Relaxed structures: EuFCl

In EuFCl, every Eu atom was replaced by Sn or Ba. Each began in the structure of EuFCl, and the atoms and the lattice relaxed within its symmetry.

EuFCl (P4/nmm), spin-polarized, relaxed in PBEsol+U (VASP):
{"group": "P4/nmm", "origin": 2, "cell": {"a": 4.069, "c": 6.918}, "sites": [["Cl", "2c", 0.25, 0.25, 0.3565], ["Eu", "2c", 0.25, 0.25, 0.7942], ["F", "2a", 0.25, 0.75, 0]]}

EuFCl (P4/nmm), spin-polarized, relaxed in mBEEF (VASP):
{"group": "P4/nmm", "origin": 2, "cell": {"a": 4.142, "c": 7.066}, "sites": [["Cl", "2c", 0.25, 0.25, 0.355], ["Eu", "2c", 0.25, 0.25, 0.7969], ["F", "2a", 0.25, 0.75, 0]]}

EuFCl (P4/nmm), spin-polarized, relaxed in HSE06 (our DFT code):
{"group": "P4/nmm", "origin": 2, "cell": {"a": 4.134, "c": 7.026}, "sites": [["Cl", "2c", 0.25, 0.25, 0.3556], ["Eu", "2c", 0.25, 0.25, 0.7965], ["F", "2a", 0.25, 0.75, 0]]}

SnFCl (P4/nmm), unstable to distortion according to a learned potential, relaxed in PBEsol (our DFT code):
{"group": "P4/nmm", "origin": 2, "cell": {"a": 3.971, "c": 7.238}, "sites": [["Cl", "2c", 0.25, 0.25, 0.349], ["F", "2a", 0.25, 0.75, 0], ["Sn", "2c", 0.25, 0.25, 0.7958]]}

SnFCl (P4/nmm), unstable to distortion according to a learned potential, relaxed in PBEsol+U (VASP):
{"group": "P4/nmm", "origin": 2, "cell": {"a": 3.957, "c": 7.218}, "sites": [["Cl", "2c", 0.25, 0.25, 0.349], ["F", "2a", 0.25, 0.75, 0], ["Sn", "2c", 0.25, 0.25, 0.7962]]}

SnFCl (P4/nmm), unstable to distortion according to a learned potential, relaxed in mBEEF (VASP):
{"group": "P4/nmm", "origin": 2, "cell": {"a": 4.001, "c": 7.715}, "sites": [["Cl", "2c", 0.25, 0.25, 0.3354], ["F", "2a", 0.25, 0.75, 0], ["Sn", "2c", 0.25, 0.25, 0.8066]]}

SnFCl (P4/nmm), unstable to distortion according to a learned potential, relaxed in r2SCAN (our DFT code):
{"group": "P4/nmm", "origin": 2, "cell": {"a": 4.001, "c": 7.391}, "sites": [["Cl", "2c", 0.25, 0.25, 0.3427], ["F", "2a", 0.25, 0.75, 0], ["Sn", "2c", 0.25, 0.25, 0.801]]}

SnFCl (P4/nmm), unstable to distortion according to a learned potential, relaxed in HSE06 (our DFT code):
{"group": "P4/nmm", "origin": 2, "cell": {"a": 4.007, "c": 7.482}, "sites": [["Cl", "2c", 0.25, 0.25, 0.3413], ["F", "2a", 0.25, 0.75, 0], ["Sn", "2c", 0.25, 0.25, 0.8019]]}

BaFCl (P4/nmm), relaxed in PBEsol+U (VASP):
{"group": "P4/nmm", "origin": 2, "cell": {"a": 4.342, "c": 7.159}, "sites": [["Ba", "2c", 0.25, 0.25, 0.7944], ["Cl", "2c", 0.25, 0.25, 0.3523], ["F", "2a", 0.25, 0.75, 0]]}

BaFCl (P4/nmm), relaxed in mBEEF (VASP):
{"group": "P4/nmm", "origin": 2, "cell": {"a": 4.45, "c": 7.328}, "sites": [["Ba", "2c", 0.25, 0.25, 0.7972], ["Cl", "2c", 0.25, 0.25, 0.3522], ["F", "2a", 0.25, 0.75, 0]]}

BaFCl (P4/nmm), relaxed in HSE06 (our DFT code):
{"group": "P4/nmm", "origin": 2, "cell": {"a": 4.409, "c": 7.28}, "sites": [["Ba", "2c", 0.25, 0.25, 0.7963], ["Cl", "2c", 0.25, 0.25, 0.3525], ["F", "2a", 0.25, 0.75, 0]]}

BaFCl (P4/nmm), held on the lattice of EuFCl, relaxed in PBEsol (our DFT code):
{"group": "P4/nmm", "origin": 2, "cell": {"a": 4.02, "c": 6.909}, "sites": [["Ba", "2c", 0.25, 0.25, 0.7849], ["Cl", "2c", 0.25, 0.25, 0.358], ["F", "2a", 0.25, 0.75, 0]]}

BaFCl (P4/nmm), held on the lattice of EuFCl, relaxed in PBEsol+U (VASP):
{"group": "P4/nmm", "origin": 2, "cell": {"a": 4.069, "c": 6.918}, "sites": [["Ba", "2c", 0.25, 0.25, 0.7859], ["Cl", "2c", 0.25, 0.25, 0.3564], ["F", "2a", 0.25, 0.75, 0]]}

BaFCl (P4/nmm), held on the lattice of EuFCl, relaxed in mBEEF (VASP):
{"group": "P4/nmm", "origin": 2, "cell": {"a": 4.14, "c": 7.07}, "sites": [["Ba", "2c", 0.25, 0.25, 0.788], ["Cl", "2c", 0.25, 0.25, 0.3573], ["F", "2a", 0.25, 0.75, 0]]}

BaFCl (P4/nmm), held on the lattice of EuFCl, relaxed in r2SCAN (our DFT code):
{"group": "P4/nmm", "origin": 2, "cell": {"a": 4.086, "c": 6.979}, "sites": [["Ba", "2c", 0.25, 0.25, 0.7864], ["Cl", "2c", 0.25, 0.25, 0.3562], ["F", "2a", 0.25, 0.75, 0]]}

BaFCl (P4/nmm), held on the lattice of EuFCl, relaxed in HSE06 (our DFT code):
{"group": "P4/nmm", "origin": 2, "cell": {"a": 4.133, "c": 7.027}, "sites": [["Ba", "2c", 0.25, 0.25, 0.7877], ["Cl", "2c", 0.25, 0.25, 0.3567], ["F", "2a", 0.25, 0.75, 0]]}
